Relaxed structures: Ba4SeTe3

In Ba4SeTe3, one Te atom in 12 (site 2 of 2) was replaced by S, As or Sb. All runs used one cell of 32 atoms, in which the atoms and the lattice relaxed.

Ba4SeTe3 (Pmmm), relaxed in HSE06:
{"group": "Pmmm", "cell": {"a": 4.9, "b": 6.959, "c": 9.836}, "sites": [["Ba", "1a", 0, 0, 0], ["Ba", "1c", 0, 0, 0.5], ["Ba", "2t", 0.5, 0.5, 0.2627], ["Se", "1g", 0, 0.5, 0.5], ["Te", "1e", 0, 0.5, 0], ["Te", "2s", 0.5, 0, 0.2521]]}

Ba4SeTe3 (Pmmm), relaxed in r2SCAN+D4:
{"group": "Pmmm", "cell": {"a": 4.896, "b": 6.951, "c": 9.824}, "sites": [["Ba", "1a", 0, 0, 0], ["Ba", "1c", 0, 0, 0.5], ["Ba", "2t", 0.5, 0.5, 0.2628], ["Se", "1g", 0, 0.5, 0.5], ["Te", "1e", 0, 0.5, 0], ["Te", "2s", 0.5, 0, 0.252]]}

Ba4SeTe3 (Pmmm), relaxed in r2SCANh:
{"group": "Pmmm", "cell": {"a": 4.909, "b": 6.97, "c": 9.851}, "sites": [["Ba", "1a", 0, 0, 0], ["Ba", "1c", 0, 0, 0.5], ["Ba", "2t", 0.5, 0.5, 0.2628], ["Se", "1g", 0, 0.5, 0.5], ["Te", "1e", 0, 0.5, 0], ["Te", "2s", 0.5, 0, 0.2521]]}

S substituting for Te (site 2 of 2) in Ba4SeTe3 (Pmmm), 1 in 12, relaxed in HSE06:
{"group": "Fmm2", "cell": {"a": 13.841, "b": 19.491, "c": 19.559}, "sites": [["Ba", "8b", 0.25, 0.25, 0.2564], ["Ba", "8b", 0.25, 0.25, 0.4935], ["Ba", "8c", 0, 0.1196, 0.1304], ["Ba", "8c", 0, 0.1202, 0.3703], ["Ba", "8c", 0, 0.1249, 0.8749], ["Ba", "8c", 0, 0.1252, 0.6249], ["Ba", "8d", 0.2406, 0, 0.2561], ["Ba", "8d", 0.25, 0, 0.9936], ["S", "4a", 0, 0, 0.2527], ["Se", "16e", 0.2482, 0.1243, 0.3742], ["Te", "4a", 0, 0, 0.4985], ["Te", "4a", 0, 0, 0.751], ["Te", "4a", 0, 0, 0.9999], ["Te", "8c", 0, 0.2493, 0.2509], ["Te", "8c", 0, 0.2499, 0.9989], ["Te", "16e", 0.2491, 0.1246, 0.1254]]}

S substituting for Te (site 2 of 2) in Ba4SeTe3 (Pmmm), 1 in 12, relaxed in PBEsol:
{"group": "Fmm2", "cell": {"a": 13.645, "b": 19.217, "c": 19.286}, "sites": [["Ba", "8b", 0.25, 0.25, 0.2564], ["Ba", "8b", 0.25, 0.25, 0.4935], ["Ba", "8c", 0, 0.1195, 0.1305], ["Ba", "8c", 0, 0.1203, 0.3703], ["Ba", "8c", 0, 0.1249, 0.8749], ["Ba", "8c", 0, 0.1252, 0.6249], ["Ba", "8d", 0.2405, 0, 0.2561], ["Ba", "8d", 0.2499, 0, 0.9935], ["S", "4a", 0, 0, 0.2526], ["Se", "16e", 0.2484, 0.1243, 0.3743], ["Te", "4a", 0, 0, 0.4988], ["Te", "4a", 0, 0, 0.7508], ["Te", "4a", 0, 0, 0.9999], ["Te", "8c", 0, 0.2494, 0.2507], ["Te", "8c", 0, 0.2498, 0.9992], ["Te", "16e", 0.2492, 0.1247, 0.1253]]}

S substituting for Te (site 2 of 2) in Ba4SeTe3 (Pmmm), 1 in 12, relaxed in r2SCAN:
{"group": "Fmm2", "cell": {"a": 13.874, "b": 19.541, "c": 19.606}, "sites": [["Ba", "8b", 0.25, 0.25, 0.2564], ["Ba", "8b", 0.25, 0.25, 0.4935], ["Ba", "8c", 0, 0.1196, 0.1304], ["Ba", "8c", 0, 0.1203, 0.3703], ["Ba", "8c", 0, 0.1249, 0.8749], ["Ba", "8c", 0, 0.1252, 0.6249], ["Ba", "8d", 0.2406, 0, 0.2561], ["Ba", "8d", 0.25, 0, 0.9935], ["S", "4a", 0, 0, 0.2526], ["Se", "16e", 0.2483, 0.1243, 0.3742], ["Te", "4a", 0, 0, 0.4984], ["Te", "4a", 0, 0, 0.751], ["Te", "4a", 0, 0, 0.9998], ["Te", "8c", 0, 0.2493, 0.2509], ["Te", "8c", 0, 0.2499, 0.9989], ["Te", "16e", 0.2491, 0.1246, 0.1254]]}

S substituting for Te (site 2 of 2) in Ba4SeTe3 (Pmmm), 1 in 12, relaxed in r2SCAN+D4:
{"group": "Fmm2", "cell": {"a": 13.826, "b": 19.475, "c": 19.539}, "sites": [["Ba", "8b", 0.25, 0.25, 0.2564], ["Ba", "8b", 0.25, 0.25, 0.4935], ["Ba", "8c", 0, 0.1196, 0.1304], ["Ba", "8c", 0, 0.1203, 0.3703], ["Ba", "8c", 0, 0.1249, 0.8749], ["Ba", "8c", 0, 0.1252, 0.6249], ["Ba", "8d", 0.2406, 0, 0.2561], ["Ba", "8d", 0.25, 0, 0.9935], ["S", "4a", 0, 0, 0.2526], ["Se", "16e", 0.2483, 0.1243, 0.3742], ["Te", "4a", 0, 0, 0.4985], ["Te", "4a", 0, 0, 0.7509], ["Te", "4a", 0, 0, 0.9998], ["Te", "8c", 0, 0.2493, 0.2509], ["Te", "8c", 0, 0.2499, 0.999], ["Te", "16e", 0.2491, 0.1246, 0.1254]]}

S substituting for Te (site 2 of 2) in Ba4SeTe3 (Pmmm), 1 in 12, relaxed in r2SCANh:
{"group": "Fmm2", "cell": {"a": 13.863, "b": 19.526, "c": 19.59}, "sites": [["Ba", "8b", 0.25, 0.25, 0.2564], ["Ba", "8b", 0.25, 0.25, 0.4935], ["Ba", "8c", 0, 0.1197, 0.1304], ["Ba", "8c", 0, 0.1203, 0.3703], ["Ba", "8c", 0, 0.1249, 0.8749], ["Ba", "8c", 0, 0.1252, 0.6249], ["Ba", "8d", 0.2406, 0, 0.2561], ["Ba", "8d", 0.25, 0, 0.9935], ["S", "4a", 0, 0, 0.2526], ["Se", "16e", 0.2483, 0.1243, 0.3742], ["Te", "4a", 0, 0, 0.4984], ["Te", "4a", 0, 0, 0.751], ["Te", "4a", 0, 0, 0.9998], ["Te", "8c", 0, 0.2493, 0.2509], ["Te", "8c", 0, 0.2499, 0.9989], ["Te", "16e", 0.2491, 0.1246, 0.1254]]}

As substituting for Te (site 2 of 2) in Ba4SeTe3 (Pmmm), 1 in 12, spin-polarized, relaxed in HSE06:
{"group": "Fmm2", "cell": {"a": 13.896, "b": 19.447, "c": 19.713}, "sites": [["As", "4a", 0, 0, 0.252], ["Ba", "8b", 0.25, 0.25, 0.2564], ["Ba", "8b", 0.25, 0.25, 0.4935], ["Ba", "8c", 0, 0.1214, 0.1252], ["Ba", "8c", 0, 0.1216, 0.375], ["Ba", "8c", 0, 0.1257, 0.874], ["Ba", "8c", 0, 0.1259, 0.6258], ["Ba", "8d", 0.2463, 0, 0.2563], ["Ba", "8d", 0.2499, 0, 0.4935], ["Se", "16e", 0.2495, 0.125, 0.3749], ["Te", "4a", 0, 0, 0.5011], ["Te", "4a", 0, 0, 0.751], ["Te", "4a", 0, 0, 0.9971], ["Te", "8c", 0, 0.2467, 0.251], ["Te", "8c", 0, 0.25, 0.4989], ["Te", "16e", 0.2496, 0.125, 0.125]]}

As substituting for Te (site 2 of 2) in Ba4SeTe3 (Pmmm), 1 in 12, spin-polarized, relaxed in PBEsol:
{"group": "Fmm2", "cell": {"a": 13.677, "b": 19.257, "c": 19.334}, "sites": [["As", "4a", 0, 0, 0.2516], ["Ba", "8b", 0.25, 0.25, 0.2565], ["Ba", "8b", 0.25, 0.25, 0.4934], ["Ba", "8c", 0, 0.1221, 0.1278], ["Ba", "8c", 0, 0.1225, 0.3724], ["Ba", "8c", 0, 0.1249, 0.8749], ["Ba", "8c", 0, 0.1251, 0.6249], ["Ba", "8d", 0.2448, 0, 0.2564], ["Ba", "8d", 0.25, 0, 0.9934], ["Se", "16e", 0.2498, 0.125, 0.3749], ["Te", "4a", 0, 0, 0.4991], ["Te", "4a", 0, 0, 0.7507], ["Te", "4a", 0, 0, 0.9993], ["Te", "8c", 0, 0.2499, 0.2507], ["Te", "8c", 0, 0.25, 0.9992], ["Te", "16e", 0.2498, 0.1249, 0.1251]]}

As substituting for Te (site 2 of 2) in Ba4SeTe3 (Pmmm), 1 in 12, spin-polarized, relaxed in r2SCAN:
{"group": "Fmm2", "cell": {"a": 13.93, "b": 19.494, "c": 19.754}, "sites": [["As", "4a", 0, 0, 0.252], ["Ba", "8b", 0.25, 0.25, 0.2565], ["Ba", "8b", 0.25, 0.25, 0.4935], ["Ba", "8c", 0, 0.1212, 0.1255], ["Ba", "8c", 0, 0.1215, 0.3746], ["Ba", "8c", 0, 0.1257, 0.8741], ["Ba", "8c", 0, 0.1258, 0.6258], ["Ba", "8d", 0.2462, 0, 0.2563], ["Ba", "8d", 0.2499, 0, 0.4935], ["Se", "16e", 0.2496, 0.125, 0.3749], ["Te", "4a", 0, 0, 0.501], ["Te", "4a", 0, 0, 0.751], ["Te", "4a", 0, 0, 0.9971], ["Te", "8c", 0, 0.2468, 0.251], ["Te", "8c", 0, 0.25, 0.9989], ["Te", "16e", 0.2497, 0.125, 0.125]]}

As substituting for Te (site 2 of 2) in Ba4SeTe3 (Pmmm), 1 in 12, spin-polarized, relaxed in r2SCANh:
{"group": "Fmm2", "cell": {"a": 13.919, "b": 19.483, "c": 19.74}, "sites": [["As", "4a", 0, 0, 0.252], ["Ba", "8b", 0.25, 0.25, 0.2564], ["Ba", "8b", 0.25, 0.25, 0.4935], ["Ba", "8c", 0, 0.1213, 0.1253], ["Ba", "8c", 0, 0.1216, 0.3749], ["Ba", "8c", 0, 0.1257, 0.874], ["Ba", "8c", 0, 0.1259, 0.6258], ["Ba", "8d", 0.2465, 0, 0.2563], ["Ba", "8d", 0.2499, 0, 0.4935], ["Se", "16e", 0.2495, 0.125, 0.3749], ["Te", "4a", 0, 0, 0.5011], ["Te", "4a", 0, 0, 0.751], ["Te", "4a", 0, 0, 0.9971], ["Te", "8c", 0, 0.2466, 0.251], ["Te", "8c", 0, 0.25, 0.4989], ["Te", "16e", 0.2497, 0.125, 0.1251]]}

Sb substituting for Te (site 2 of 2) in Ba4SeTe3 (Pmmm), 1 in 12, spin-polarized, relaxed in HSE06:
{"group": "Fmm2", "cell": {"a": 13.946, "b": 19.499, "c": 19.788}, "sites": [["Ba", "8b", 0.25, 0.25, 0.2564], ["Ba", "8b", 0.25, 0.25, 0.4936], ["Ba", "8c", 0, 0.1239, 0.3776], ["Ba", "8c", 0, 0.1241, 0.1221], ["Ba", "8c", 0, 0.1259, 0.6259], ["Ba", "8c", 0, 0.1259, 0.874], ["Ba", "8d", 0.2484, 0, 0.7565], ["Ba", "8d", 0.2499, 0, 0.4936], ["Sb", "4a", 0, 0, 0.2509], ["Se", "16e", 0.2493, 0.1254, 0.8753], ["Te", "4a", 0, 0, 0.5016], ["Te", "4a", 0, 0, 0.751], ["Te", "4a", 0, 0, 0.9964], ["Te", "8c", 0, 0.2466, 0.2511], ["Te", "8c", 0, 0.2499, 0.4989], ["Te", "16e", 0.2498, 0.1253, 0.6249]]}

Sb substituting for Te (site 2 of 2) in Ba4SeTe3 (Pmmm), 1 in 12, spin-polarized, relaxed in PBEsol:
{"group": "Fmm2", "cell": {"a": 13.723, "b": 19.32, "c": 19.398}, "sites": [["Ba", "8b", 0.25, 0.25, 0.2565], ["Ba", "8b", 0.25, 0.25, 0.4936], ["Ba", "8c", 0, 0.1249, 0.625], ["Ba", "8c", 0, 0.125, 0.875], ["Ba", "8c", 0, 0.1252, 0.3751], ["Ba", "8c", 0, 0.1255, 0.1245], ["Ba", "8d", 0.2494, 0, 0.7566], ["Ba", "8d", 0.25, 0, 0.4935], ["Sb", "4a", 0, 0, 0.2504], ["Se", "16e", 0.2492, 0.1253, 0.8753], ["Te", "4a", 0, 0, 0.4993], ["Te", "4a", 0, 0, 0.7508], ["Te", "4a", 0, 0, 0.999], ["Te", "8c", 0, 0.2498, 0.4991], ["Te", "8c", 0, 0.2499, 0.7508], ["Te", "16e", 0.2498, 0.125, 0.625]]}

Sb substituting for Te (site 2 of 2) in Ba4SeTe3 (Pmmm), 1 in 12, spin-polarized, relaxed in r2SCAN:
{"group": "Fmm2", "cell": {"a": 13.98, "b": 19.549, "c": 19.83}, "sites": [["Ba", "8b", 0.25, 0.25, 0.2565], ["Ba", "8b", 0.25, 0.25, 0.4936], ["Ba", "8c", 0, 0.1239, 0.3773], ["Ba", "8c", 0, 0.124, 0.1224], ["Ba", "8c", 0, 0.1258, 0.6259], ["Ba", "8c", 0, 0.1258, 0.8741], ["Ba", "8d", 0.2485, 0, 0.7566], ["Ba", "8d", 0.2499, 0, 0.4935], ["Sb", "4a", 0, 0, 0.251], ["Se", "16e", 0.2493, 0.1254, 0.8753], ["Te", "4a", 0, 0, 0.5015], ["Te", "4a", 0, 0, 0.751], ["Te", "4a", 0, 0, 0.9965], ["Te", "8c", 0, 0.2467, 0.251], ["Te", "8c", 0, 0.2499, 0.4989], ["Te", "16e", 0.2498, 0.1253, 0.6249]]}

Sb substituting for Te (site 2 of 2) in Ba4SeTe3 (Pmmm), 1 in 12, spin-polarized, relaxed in r2SCAN+D4:
{"group": "Fmm2", "cell": {"a": 13.93, "b": 19.477, "c": 19.76}, "sites": [["Ba", "8b", 0.25, 0.25, 0.2565], ["Ba", "8b", 0.25, 0.25, 0.4936], ["Ba", "8c", 0, 0.1239, 0.3772], ["Ba", "8c", 0, 0.124, 0.1225], ["Ba", "8c", 0, 0.1258, 0.6259], ["Ba", "8c", 0, 0.1259, 0.874], ["Ba", "8d", 0.2484, 0, 0.7566], ["Ba", "8d", 0.2499, 0, 0.4935], ["Sb", "4a", 0, 0, 0.2509], ["Se", "16e", 0.2493, 0.1254, 0.8753], ["Te", "4a", 0, 0, 0.5016], ["Te", "4a", 0, 0, 0.7509], ["Te", "4a", 0, 0, 0.9965], ["Te", "8c", 0, 0.2467, 0.251], ["Te", "8c", 0, 0.2499, 0.4989], ["Te", "16e", 0.2498, 0.1253, 0.6249]]}

Sb substituting for Te (site 2 of 2) in Ba4SeTe3 (Pmmm), 1 in 12, spin-polarized, relaxed in r2SCANh:
{"group": "Fmm2", "cell": {"a": 13.969, "b": 19.536, "c": 19.815}, "sites": [["Ba", "8b", 0.25, 0.25, 0.2564], ["Ba", "8b", 0.25, 0.25, 0.4936], ["Ba", "8c", 0, 0.1239, 0.3775], ["Ba", "8c", 0, 0.1241, 0.1222], ["Ba", "8c", 0, 0.1259, 0.6259], ["Ba", "8c", 0, 0.1259, 0.874], ["Ba", "8d", 0.2483, 0, 0.7565], ["Ba", "8d", 0.2499, 0, 0.4935], ["Sb", "4a", 0, 0, 0.251], ["Se", "16e", 0.2493, 0.1254, 0.8753], ["Te", "4a", 0, 0, 0.5016], ["Te", "4a", 0, 0, 0.751], ["Te", "4a", 0, 0, 0.9964], ["Te", "8c", 0, 0.2466, 0.2511], ["Te", "8c", 0, 0.2499, 0.4989], ["Te", "16e", 0.2498, 0.1253, 0.6249]]}
